Crystal record: Mg3Hf5Zr (Cm)

This crystal was derived from MgZr2 (R-3m) by replacing 83.3% of the Zr by Hf in an ordered pattern.

We optimised the atoms and lattice with plane-wave PBEsol, keeping the symmetry. For comparison we relaxed it with the machine-learned potential PET-OMAD-S and r2SCAN.

Computing times, on virtual CPUs of a shared AMD EPYC server
Method | k-points | One run
PBEsol | 6×6×4 | 77 s on 1 CPU
r2SCAN | 6×6×4 | 94 s on 1 CPU
PET-OMAD-S | n/a | under 1 s on 1 CPU
One run is the wall time to compute the 9-atom cell from scratch, at fixed geometry with those k-points, plus any analysis of its bands, orbitals and charges, which differs between methods.

The density of states is a broadened average over interpolated bands, and can be 20% or more from the value at the Fermi level itself.

Property | Method and value
Formation energy (eV/atom) | PBEsol gives 0.047, PET-OMAD-S gives 0.071, r2SCAN gives 0.043
Volume per atom (Å³) | PBEsol gives 22.09, PET-OMAD-S gives 22.12, r2SCAN gives 22.70
Bulk modulus (GPa) | PBEsol gives 80, PET-OMAD-S gives 68, r2SCAN gives 80
Density of states within 0.4 eV of E_F (states/eV per atom) | PBEsol gives 0.70, r2SCAN gives 0.60
Shear modulus (GPa) | PBEsol gives 52, PET-OMAD-S gives 31, r2SCAN gives 53
Debye temperature from elasticity (K) | PBEsol gives 284, PET-OMAD-S gives 224, r2SCAN gives 290

It has no band gap in PBEsol, and the states at the Fermi level are mainly Hf d.

At 0 K, PBEsol finds no imaginary vibration at the zone centre. In PBEsol it is unstable against its elements.

The crystal is monoclinic (Cm). Its primitive cell in POSCAR format:
Mg3Hf5Zr
1.0
-4.754 2.7445 -0.0006
4.7542 2.7448 0.0012
-1.5862 -0.9158 -7.6195
Mg Hf Zr
3 5 1
Direct
0.0009 0.001 0.0003
0.3325 0.6668 0.0003
0.6667 0.3326 0.0006
0.002 0.7833 0.3438
0.3313 0.448 0.3438
0.6667 0.1123 0.3439
0.0002 0.2187 0.6557
0.3331 0.8852 0.6557
0.6667 0.5522 0.6562